Crystal record: AgAl2In3Se8 (P-4)

AgAl2In3Se8 was derived from AgIn5Se8 (P-42m) by replacing 40% of the In by Al in an ordered pattern.

We optimised the atoms and lattice with plane-wave r2SCAN in VASP, keeping the symmetry. We then ran G0W0@PBEsol (VASP) on the result. For comparison we relaxed it with PBEsol (GPAW).

Computing times, on virtual CPUs of a shared AMD EPYC server
Method | k-points | One run
r2SCAN (VASP) | 4×4×2 | not given
PBEsol (GPAW) | 4×4×2 | 1.9 min on 2 CPUs
HSE06 (PySCF) | 2×2×1 | not given
G0W0@PBEsol (VASP) | 2×2×1 | not given
evGW0@r2SCAN (VASP) | 2×2×1 | not given
One run is the wall time to compute the 14-atom cell from scratch, at fixed geometry with those k-points, plus any analysis of its bands, orbitals and charges, which differs between methods.

The G0W0@PBEsol gap is rough, as its basis and k-mesh aren't fully converged.

Band gap (eV): r2SCAN gives 0.90, G0W0@PBEsol gives 1.28, PBEsol gives 0.44
Formation energy (eV/atom): r2SCAN gives −0.759, PBEsol gives −0.573
Volume per atom (Å³): r2SCAN gives 27.30, PBEsol gives 26.18
Bulk modulus (GPa): r2SCAN gives 33, PBEsol gives 34

In r2SCAN the gap is indirect; the valence edge is mainly Se p and Ag d; the conduction edge is mainly Se p, In s and Se s. The self-consistent evGW0@r2SCAN in the program VASP gives a band gap of 1.63 eV.

At 0 K, PBEsol finds no imaginary vibration at the zone centre. Its r2SCAN energy of mixing from AgIn5Se8 and AgAl5Se8 in the P-42m structure is −4 meV/atom.

data_AgAl2In3Se8
_symmetry_space_group_name_H-M 'P-4'
_symmetry_Int_Tables_number 81
_cell_length_a 5.668
_cell_length_b 5.668
_cell_length_c 11.895
_cell_angle_alpha 90
_cell_angle_beta 90
_cell_angle_gamma 90
loop_
_atom_site_label
_atom_site_fract_x
_atom_site_fract_y
_atom_site_fract_z
Se1 0.2121 0.2396 0.3817
Se2 0.2509 0.7107 0.1285
Ag1 0 0 0
In1 0.5 0.5 0.5
Al1 0 0.5 0.2518
In2 0.5 0 0.244